Computed properties of TaSbO5 (C2/m)

TaSbO5 was modelled from TaNbO5 (C2/m; itself made from Ta2O5 by substitution) by replacing Nb by Sb.

We optimised the atoms and lattice with plane-wave PBE in VASP, keeping the symmetry. We then ran the hybrid HSE06@PBE (GPAW) and mBJ (VASP) on the result. For comparison we relaxed it with the machine-learned potential SevenNet-l3i5.

Computing times, on virtual CPUs of a shared server
Method | k-points | One run
PBE (VASP) | 5×5×4 | not given
mBJ (VASP) | 5×5×4 | not given
HSE06@PBE (GPAW) | 3×3×2 | 3.6 min on 4 CPUs
SevenNet-l3i5 | n/a | 1.3 s on 1 CPU
One run is the wall time to compute the 14-atom cell from scratch, at fixed geometry with those k-points, plus any analysis of its bands, orbitals and charges, which differs between methods.

The HSE06@PBE k-mesh misses a band edge, which was reached by a step of 0.73 eV along the PBE bands.

Band gap (eV): PBE gives 1.72, HSE06@PBE gives 3.55, mBJ gives 2.90
Formation energy (eV/atom): PBE gives −2.045
Volume per atom (Å³): PBE gives 14.13, SevenNet-l3i5 gives 14.13
Bulk modulus (GPa): SevenNet-l3i5 gives 186
Harmonic-mean electron mass (m_e): PBE gives 0.427, mBJ gives 0.424
Highest TO phonon at Γ (cm⁻¹): PBE gives 941, SevenNet-l3i5 gives 940

In PBE the gap is indirect; the valence edge is mainly O p; the conduction edge is mainly Sb s and Ta d.

At 0 K, PBE finds it unstable, with imaginary vibration at the zone centre (down to 28i cm⁻¹).

data_TaSbO5
_symmetry_space_group_name_H-M 'C2/m'
_symmetry_Int_Tables_number 12
_cell_length_a 7.825
_cell_length_b 7.718
_cell_length_c 6.83
_cell_angle_alpha 90
_cell_angle_beta 106.43
_cell_angle_gamma 90
loop_
_atom_site_label
_atom_site_fract_x
_atom_site_fract_y
_atom_site_fract_z
O1 0.4251 0.2491 0.2028
O2 0.6554 0 0.1294
O3 0 0.5 0.5
O4 0.1577 0 0.1211
O5 0 0 0.5
Sb1 0.0739 0 0.7957
Ta1 0.431 0 0.2096

Ta has 6 O at 1.90 to 2.22 Å; Sb has 6 O at 1.94 to 2.13 Å.